Nb3VO8 (Cmmm)

The starting structure is that of NbO2 (P4_2/mnm), with 1/4 of the Nb replaced by V in one ordered arrangement.

How was it computed?
The geometry is from PBE (VASP, 520 eV cutoff) under symmetry constraints. Values from the machine-learned potential PET-OMat-S follow a separate relaxation.

Computing times, on virtual CPUs of a shared server
Method | k-points | One run
PBE (VASP) | 7×7×5 | 4.6 min on 4 CPUs
PET-OMat-S | n/a | under 1 s on 1 CPU
One run is the wall time to compute the 12-atom cell from scratch, at fixed geometry with those k-points, plus any analysis of its bands, orbitals and charges, which differs between methods.

A machine-learned potential finds that this structure, once disturbed, distorts and gains at least 7 meV per atom. The density of states is a broadened average over interpolated bands, and can be 20% or more from the value at the Fermi level itself. PBE often misses the gap of magnetic compounds like this one. The spins were started parallel, and another order may lie lower. The k-mesh alone can make changes of about 3% in the density of states, so its trend here is hardly resolved.

Where are the atoms?
{"space_group": "Cmmm (No. 65)", "abc_angstrom": [6.783, 6.849, 6.003], "angles": [90, 90, 90], "sites": [["O", "4i", 0, 0.2967, 0], ["O", "8o", 0.202, 0, 0.2448], ["O", "4j", 0, 0.2929, 0.5], ["V", "2d", 0, 0, 0.5], ["Nb", "4l", 0, 0.5, 0.2603], ["Nb", "2a", 0, 0, 0]]}

What does the calculation predict?
Property | PBE | PET-OMat-S
Formation energy (eV/atom) | −2.558 | n/a
Spin moment per atom (μB) | 0.28 | n/a
Volume per atom (Å³) | 11.62 | 12.08
Bulk modulus (GPa) | n/a | 181
Density of states within 0.4 eV of E_F (states/eV per atom) | 0.47 | n/a

It has no band gap in PBE, and the states at the Fermi level are mainly Nb d and V d.

What is known of its stability?
At 0 K, PET-OMat-S finds it unstable, with imaginary vibration in a supercell of 48 atoms (down to 112i cm⁻¹).